Crystal record: CaLaPdZn (F-43m)

CaLaPdZn was modelled from CaLaPdAu (F-43m) by replacing Au by Zn.

How was it computed?
r2SCAN: meta-GGA DFT (our DFT code), gave the structure
HSE06: hybrid DFT (our DFT code), relaxed for itself

Computing times, on virtual CPUs of a shared AMD EPYC server
Method | k-points | One run
r2SCAN (our DFT code) | 9×9×9 | 26 s on 1 CPU
revTPSS (VASP) | 9×9×9 | not given
HSE06 (our DFT code) | 7×7×7 | 72 s on 4 CPUs
One run is the wall time to compute the 4-atom cell from scratch, at fixed geometry with those k-points, plus any analysis of its bands, orbitals and charges, which differs between methods.

The plasma energy is the unscreened one, from the bands' slopes on the Fermi surface, which was sampled on a fine grid of its own, and not on the k-mesh. It is not the plasmon's energy, which is shifted by transitions between bands. Among metals that have been measured, Drude fits to optical data mostly come within 10% of such values for simple and noble metals. They are up to about 40% lower for transition metals and their compounds, and lower still for strongly correlated ones. The resistivity is only the part that phonons cause in a perfect, ordered crystal, by the Boltzmann equation with harmonic phonons and no thermal expansion. In tests, half of 74 compounds measured 1.1 to 2 times r2SCAN's value, or 1.2 to 2.1 times PBEsol's, in part from their defects. A quarter measured more, carbides often several times as much, and a few about a third less than was computed. HSE06 tends to make a metal's bands too wide and its moments too large, so a GGA is often nearer to measurement.

What does the calculation predict?
Property | Method and value
Formation energy (eV/atom) | r2SCAN gives −0.510, HSE06 gives −0.547
Volume per atom (Å³) | r2SCAN gives 24.19, HSE06 gives 24.78
Resistivity from phonons at 300 K (mean over directions), in μΩ cm | r2SCAN gives 30.7
Drude plasma energy (mean over directions), in eV | r2SCAN gives 4.61

It has no band gap in r2SCAN. It has none in HSE06 either. LDA in the program Quantum ESPRESSO disagrees on the volume per atom, giving 22.29 Å³.

What is known of its stability?
At 0 K, r2SCAN finds no imaginary vibration in a supercell of 32 atoms.

Where are the atoms?
The crystal is cubic (F-43m). Its primitive cell in JSON:
{"lattice_angstrom": [[0.0, 3.6439, 3.6439], [3.6439, 0.0, 3.6439], [3.6439, 3.6439, 0.0]], "species": ["Ca", "Pd", "La", "Zn"], "fractional": [[0.0, 0.0, 0.0], [0.75, 0.75, 0.75], [0.5, 0.5, 0.5], [0.25, 0.25, 0.25]]}